Ge2BiAsTe5 (Cm)

This crystal was modelled from Sn2BiSbSe5 (Cm; itself made from Ge2Sb2Te5 by substitution) by replacing Sn by Ge, then replacing Se by Te, then replacing Sb by As.

Method
The geometry is from r2SCAN (our DFT code, 500 eV cutoff) under symmetry constraints. Values from PBEsol (our DFT code), the machine-learned potential MACE-MPA-0 and SG4 (VASP) follow a separate relaxation.

Computing times, on virtual CPUs of a shared AMD EPYC server
Method | k-points | One run
r2SCAN (our DFT code) | 5×5×4 | 2.3 min on 1 CPU
PBEsol (our DFT code) | 5×5×4 | 68 s on 1 CPU
SG4 (VASP) | 5×5×4 | not given
LAK (VASP) | 5×5×4 | not given
HSE06 (our DFT code) | 3×3×2 | 1.8 min on 1 CPU
MACE-MPA-0 | n/a | under 1 s on 1 CPU
One run is the wall time to compute the 9-atom cell from scratch, at fixed geometry with those k-points, plus any analysis of its bands, orbitals and charges, which differs between methods. Semilocal runs correct the energies, forces and stresses of HSE06 (our DFT code) for a coarse k-mesh, and a single run's time leaves them out.

A machine-learned potential finds that this structure, once disturbed, distorts and gains at least 5 meV per atom. Spin-orbit coupling is left out of the properties listed below, though the crystal holds Bi and Te. SG4 is a GGA for solids, built on the semiclassical atom's expansion to fourth order. SG4 typically makes a semiconductor's gap 1.2 eV too narrow.

Structure
The crystal is monoclinic, Cm (No. 8), with a = 13.696 Å, b = 6.047 Å, c = 9.712 Å, β = 134.5°. Its sites are Te 2a (0.8117, 0, 0.219), 2a (0.3903, 0, 0.614), 2a (0.0051, 0, 0.013), 2a (0.5938, 0, 0.397), 2a (0.2256, 0, 0.841); Ge 2a (0.4884, 0, 0.970), 2a (0.0743, 0, 0.345); As 2a (0.3321, 0, 0.201); Bi 2a (0.6787, 0, 0.801). Bi has 6 Te at 2.97 to 3.37 Å.

Properties
Band gap (eV): r2SCAN gives 0.14, PBEsol gives 0.00, SG4 gives 0.00
Formation energy (eV/atom): r2SCAN gives −0.027, PBEsol gives −0.043, MACE-MPA-0 gives −0.085, SG4 gives −0.050
Volume per atom (Å³): r2SCAN gives 31.87, PBEsol gives 29.37, MACE-MPA-0 gives 31.90, SG4 gives 28.61
Highest TO phonon at Γ (cm⁻¹): r2SCAN gives 192, PBEsol gives 173, MACE-MPA-0 gives 173

With 6×6×5 k-points in place of 5×5×4, r2SCAN gives a band gap of 0.10 eV.

Stability
At 0 K, r2SCAN finds it unstable, with imaginary vibration at the zone centre (down to 64i cm⁻¹).